Relaxed structures: CaPt4Ga6

In CaPt4Ga6, one Ga atom in 18 (5-fold site) was replaced by Al, Si or Hg. All runs used one cell of 33 atoms, in which the atoms and the lattice relaxed.

CaPt4Ga6 (P-6m2), relaxed in r2SCAN:
{"group": "P-6m2", "cell": {"a": 7.42, "c": 3.924}, "sites": [["Ca", "1a", 0, 0, 0], ["Ga", "3j", 0.5311, 0.0622, 0], ["Ga", "3k", 0.1931, 0.3862, 0.5], ["Pt", "1c", "1/3", "2/3", 0], ["Pt", "3k", 0.405, 0.2025, 0.5]]}

CaPt4Ga6 (P-6m2), relaxed in PBEsol:
{"group": "P-6m2", "cell": {"a": 7.391, "c": 3.909}, "sites": [["Ca", "1a", 0, 0, 0], ["Ga", "3j", 0.5314, 0.0628, 0], ["Ga", "3k", 0.193, 0.3861, 0.5], ["Pt", "1c", "1/3", "2/3", 0], ["Pt", "3k", 0.4056, 0.2028, 0.5]]}

CaPt4Ga6 (P-6m2), relaxed in HSE06:
{"group": "P-6m2", "cell": {"a": 7.394, "c": 3.969}, "sites": [["Ca", "1a", 0, 0, 0], ["Ga", "3j", 0.5319, 0.0638, 0], ["Ga", "3k", 0.1941, 0.3881, 0.5], ["Pt", "1c", "1/3", "2/3", 0], ["Pt", "3k", 0.407, 0.2035, 0.5]]}

Al substituting for Ga (5-fold site) in CaPt4Ga6 (P-6m2), 1 in 18, relaxed in r2SCAN:
33
Lattice="7.4168 -0.0099 3.928 -3.717 6.4182 3.928 -3.7 -6.4086 3.9283" pbc="T T T"
Al -1.514 -3.398 3.928
Ga 1.499 -3.408 3.931
Pt -3.698 -2.137 3.928
Pt 3.702 -2.144 3.928
Ca 0.002 -0.001 3.927
Ga -3.701 0.406 3.926
Ga 3.714 0.395 3.932
Ga -2.202 3.004 3.924
Ga 2.189 3.004 3.931
Ca -3.716 6.417 3.929
Pt -1.447 -5.099 5.883
Pt 1.466 -5.12 5.896
Ga -3.694 -3.928 5.881
Ga 3.72 -3.94 5.903
Pt -0.009 -2.605 5.886
Ga 5.272 -1.255 5.904
Ga -5.262 -1.228 5.896
Ga -2.145 -1.242 5.881
Ga 2.149 -1.247 5.889
Pt -5.166 1.32 5.899
Pt -2.25 1.3 5.888
Pt 2.254 1.294 5.894
Pt 5.17 1.287 5.892
Ga 0.001 2.479 5.892
Pt -3.725 3.812 5.902
Pt 3.706 3.81 5.89
Ga -1.568 5.178 5.892
Ga 1.553 5.168 5.892
Ga 1.514 -3.416 7.858
Pt -3.709 -2.125 7.856
Ca -0.002 0.001 7.856
Ga -3.716 0.415 7.853
Ga 2.193 3.01 7.853

Al substituting for Ga (5-fold site) in CaPt4Ga6 (P-6m2), 1 in 18, relaxed in PBEsol:
33
Lattice="7.3892 -0.007 3.9109 -3.7006 6.3958 3.9109 -3.6886 -6.3889 3.911" pbc="T T T"
Ca 0.001 0.001 0
Al -1.506 -3.39 3.911
Ga 1.493 -3.396 3.914
Pt -3.685 -2.131 3.911
Pt 3.69 -2.135 3.909
Ca 0 -0.001 3.911
Ga -3.687 0.406 3.91
Ga 3.7 0.399 3.914
Ga -2.196 2.992 3.908
Ga 2.187 2.992 3.914
Pt -1.441 -5.082 5.858
Pt 1.454 -5.1 5.868
Ga -3.684 -3.919 5.858
Ga 3.703 -3.927 5.875
Pt -0.009 -2.599 5.861
Ga -5.244 -1.226 5.87
Ga -2.137 -1.236 5.858
Ga 2.14 -1.241 5.862
Ga 5.252 -1.246 5.875
Pt -5.143 1.314 5.872
Pt -2.245 1.297 5.865
Pt 2.249 1.292 5.869
Pt 5.147 1.288 5.866
Ga 0.001 2.468 5.866
Pt -3.708 3.795 5.875
Pt 3.694 3.795 5.864
Ga -1.563 5.161 5.866
Ga 1.552 5.154 5.866
Ga 1.505 -3.406 7.823
Pt -3.696 -2.121 7.824
Ca -0.001 0 7.822
Ga -3.702 0.412 7.819
Ga 2.19 2.999 7.819

Al substituting for Ga (5-fold site) in CaPt4Ga6 (P-6m2), 1 in 18, relaxed in HSE06:
33
Lattice="7.3935 -0.0075 3.9669 -3.7032 6.3992 3.9669 -3.69 -6.3913 3.9665" pbc="T T T"
Ca -0.001 -0.001 0
Al -1.503 -3.393 3.967
Ga 1.49 -3.399 3.971
Pt -3.684 -2.134 3.967
Pt 3.693 -2.132 3.964
Ca 0.001 0.001 3.967
Ga -3.687 0.412 3.969
Ga 3.702 0.409 3.969
Ga -2.207 2.989 3.964
Ga 2.192 2.989 3.968
Pt -0.01 4.267 3.97
Pt -1.434 -5.079 5.935
Pt 1.447 -5.099 5.949
Ga -3.686 -3.908 5.939
Pt -0.01 -2.609 5.94
Ga -2.149 -1.243 5.94
Ga 2.153 -1.25 5.945
Pt 3.697 3.788 5.946
Ga 1.542 5.149 5.949
Ga 3.706 -3.917 5.96
Ga 5.245 -1.253 5.961
Ga -5.234 -1.232 5.955
Pt -5.138 1.321 5.96
Pt -2.254 1.305 5.951
Pt 2.258 1.296 5.955
Pt 5.14 1.293 5.95
Ga 0.002 2.482 5.952
Pt -3.712 3.79 5.965
Ga -1.553 5.158 5.95
Ga 1.503 -3.412 7.932
Ca 0.002 -0.001 7.934
Ga -3.705 0.417 7.929
Ga 2.197 2.999 7.932

Si substituting for Ga (5-fold site) in CaPt4Ga6 (P-6m2), 1 in 18, relaxed in r2SCAN:
33
Lattice="7.466 -0.0065 3.8596 -3.7386 6.4625 3.8596 -3.7267 -6.4548 3.8582" pbc="T T T"
Ga 3.674 0.398 3.828
Pt 0.011 4.269 3.847
Si -1.589 -3.386 3.859
Pt -3.692 -2.171 3.859
Ca 0.015 0.036 3.851
Ga -2.246 3.082 3.89
Pt -1.472 -5.122 5.656
Pt -0.019 -2.621 5.655
Pt 1.486 -5.158 5.82
Ga -3.756 -3.98 5.78
Ga 3.737 -3.989 5.796
Ga -5.313 -1.233 5.787
Ga -2.142 -1.234 5.781
Ga 2.15 -1.243 5.79
Ga 5.309 -1.218 5.797
Pt -2.255 1.3 5.757
Pt 2.26 1.314 5.789
Pt 5.175 1.317 5.789
Ga 0.006 2.485 5.791
Pt 3.72 3.842 5.79
Ga -1.583 5.218 5.789
Ga 1.579 5.209 5.788
Pt -5.205 1.336 5.922
Pt -3.766 3.844 5.921
Ga -1.494 -3.43 7.664
Ga 1.5 -3.369 7.69
Ca 0.02 -0.01 7.718
Ga -3.627 0.348 7.724
Ga 3.669 0.387 7.747
Ga -2.114 2.969 7.713
Pt 0.036 4.313 7.731
Ca 3.704 6.425 7.727
Ga 2.224 3.01 7.773

Si substituting for Ga (5-fold site) in CaPt4Ga6 (P-6m2), 1 in 18, relaxed in PBEsol:
33
Lattice="7.4485 -0.0059 3.8318 -3.7294 6.4476 3.8318 -3.7183 -6.4403 3.8302" pbc="T T T"
Si -1.581 -3.381 3.831
Pt -3.684 -2.166 3.831
Ca 0.014 0.037 3.824
Ga 3.666 0.4 3.801
Pt 0.01 4.261 3.825
Ga -2.243 3.073 3.862
Pt -1.469 -5.109 5.613
Pt -0.019 -2.618 5.612
Ga -3.75 -3.974 5.74
Ga -5.302 -1.229 5.75
Ga -2.135 -1.231 5.741
Ga 2.144 -1.239 5.743
Pt -2.25 1.297 5.712
Pt 2.257 1.313 5.749
Pt 5.157 1.317 5.747
Ga 0.008 2.474 5.749
Pt 3.711 3.831 5.746
Ga -1.584 5.209 5.747
Ga 1.581 5.199 5.746
Pt 1.482 -5.146 5.781
Ga 3.729 -3.981 5.753
Ga 5.297 -1.211 5.753
Pt -5.189 1.334 5.881
Pt -3.758 3.834 5.88
Ga -1.492 -3.425 7.608
Ga 1.496 -3.364 7.634
Ca 0.022 -0.011 7.663
Ga -3.617 0.35 7.668
Ga 3.662 0.388 7.691
Ga -2.11 2.959 7.657
Ga 2.221 3.007 7.717
Pt 0.034 4.303 7.67
Ca 3.694 6.411 7.671

Si substituting for Ga (5-fold site) in CaPt4Ga6 (P-6m2), 1 in 18, relaxed in HSE06:
33
Lattice="7.4678 -0.0059 3.8694 -3.739 6.4644 3.8694 -3.7286 -6.4582 3.869" pbc="T T T"
Ga 3.67 0.398 3.836
Si -1.594 -3.385 3.869
Pt -3.696 -2.172 3.869
Ca 0.015 0.037 3.858
Ga -2.249 3.087 3.903
Pt 0.016 4.271 3.86
Pt -1.465 -5.118 5.658
Pt -0.019 -2.632 5.655
Pt 1.48 -5.154 5.843
Ga -3.759 -3.975 5.794
Ga 3.74 -3.984 5.814
Ga -5.313 -1.239 5.803
Ga -2.147 -1.24 5.793
Ga 2.156 -1.244 5.804
Ga 5.302 -1.221 5.813
Pt -2.264 1.301 5.764
Pt 2.267 1.322 5.802
Pt 5.166 1.323 5.804
Ga 0.006 2.488 5.804
Pt 3.717 3.834 5.806
Ga -1.577 5.216 5.804
Ga 1.577 5.21 5.804
Pt -3.768 3.834 5.95
Pt -5.197 1.339 5.953
Ga -1.489 -3.433 7.674
Ga 1.491 -3.364 7.709
Ca 0.018 -0.01 7.739
Ga -3.614 0.349 7.746
Ga -2.109 2.956 7.731
Pt 0.038 4.309 7.748
Ca 3.704 6.427 7.75
Ga 3.66 0.391 7.768
Ga 2.229 3.006 7.803

Hg substituting for Ga (5-fold site) in CaPt4Ga6 (P-6m2), 1 in 18, relaxed in r2SCAN:
33
Lattice="7.3825 0.0161 4.0043 -3.6773 6.4015 4.0043 -3.7078 -6.422 4.0094" pbc="T T T"
Ca -3.688 -6.403 4.005
Hg -1.436 -3.453 4.008
Ga 1.437 -3.407 4.004
Ca -0.008 -0.028 4.01
Ga 3.741 0.382 4.04
Ga -2.139 2.969 3.97
Ga 2.2 3.03 4.049
Pt -3.641 3.825 5.85
Pt -5.144 1.231 5.867
Pt 1.419 -5.096 6.027
Ga -3.694 -3.928 6.038
Ga 3.669 -3.917 5.988
Ga -5.251 -1.277 6.01
Ga -2.159 -1.241 6.031
Ga 2.154 -1.221 6.01
Ga 5.229 -1.244 5.981
Pt -2.263 1.297 5.993
Pt 2.243 1.311 5.988
Pt 5.146 1.306 6.007
Ga -0.013 2.488 5.998
Pt 3.691 3.818 6.027
Ga -1.514 5.152 6.007
Ga 1.543 5.184 6.017
Pt -1.459 -5.167 6.17
Pt 0.036 -2.568 6.153
Pt -3.692 -2.103 8.017
Pt 3.614 -2.09 8.012
Ca -0.026 0.011 8.012
Ga -3.717 0.437 8.015
Ga 3.717 0.424 7.965
Ga 2.18 2.996 7.966
Pt -0.028 4.243 8.007
Ga 1.488 -3.437 8.059

Hg substituting for Ga (5-fold site) in CaPt4Ga6 (P-6m2), 1 in 18, relaxed in PBEsol:
33
Lattice="7.3523 0.0096 3.9901 -3.6679 6.372 3.9901 -3.6877 -6.3874 3.9965" pbc="T T T"
Ca -3.666 -6.372 3.994
Hg -1.437 -3.43 3.994
Ga 1.423 -3.385 3.992
Ca -0.004 -0.029 3.995
Ga 3.723 0.383 4.025
Ga -2.139 2.954 3.958
Ga 2.191 3.01 4.032
Pt -3.63 3.799 5.838
Pt -5.119 1.235 5.853
Pt 1.415 -5.071 6.002
Ga -3.67 -3.906 6.013
Ga 3.66 -3.901 5.975
Ga -5.229 -1.265 5.991
Ga -2.149 -1.237 6.004
Ga 2.144 -1.219 5.988
Ga 5.211 -1.248 5.966
Pt -2.257 1.293 5.977
Pt 2.238 1.303 5.966
Pt 5.126 1.294 5.986
Ga -0.013 2.475 5.976
Pt 3.674 3.79 6.006
Ga -1.509 5.124 5.986
Ga 1.533 5.153 5.997
Pt -1.441 -5.136 6.141
Pt 0.034 -2.564 6.126
Ga 3.701 0.426 7.939
Ga 2.172 2.977 7.94
Ga 1.477 -3.426 8.03
Pt -3.675 -2.092 7.986
Pt 3.596 -2.081 7.984
Ca -0.026 0.01 7.984
Ga -3.713 0.443 7.987
Pt -0.03 4.221 7.983

Hg substituting for Ga (5-fold site) in CaPt4Ga6 (P-6m2), 1 in 18, relaxed in HSE06:
33
Lattice="7.3563 -0.0044 4.0519 -3.682 6.3686 4.0519 -3.6821 -6.3775 4.0665" pbc="T T T"
Ga -2.16 2.949 4.024
Ca -3.66 -6.363 4.065
Hg -1.438 -3.424 4.062
Ga 1.428 -3.4 4.058
Ca -0.004 -0.031 4.059
Ga 3.72 0.387 4.085
Ga 2.185 2.992 4.097
Pt -5.113 1.25 5.945
Pt -3.642 3.783 5.935
Pt 1.422 -5.069 6.105
Ga -3.668 -3.888 6.117
Ga 3.672 -3.893 6.065
Ga -5.219 -1.262 6.092
Ga 5.205 -1.265 6.058
Ga -2.159 -1.247 6.11
Ga 2.155 -1.235 6.083
Pt -2.266 1.289 6.07
Pt 2.241 1.299 6.063
Pt 5.113 1.288 6.08
Ga -0.016 2.478 6.069
Pt 3.667 3.769 6.097
Ga -1.511 5.112 6.08
Ga 1.518 5.134 6.092
Pt -1.426 -5.124 6.24
Pt 0.033 -2.583 6.23
Pt -3.681 -2.088 8.123
Pt 3.588 -2.084 8.113
Ca -0.019 -0.001 8.113
Ga -3.708 0.45 8.117
Ga 3.696 0.429 8.063
Ga 2.173 2.971 8.063
Pt -0.042 4.214 8.104
Ga 1.466 -3.433 8.164
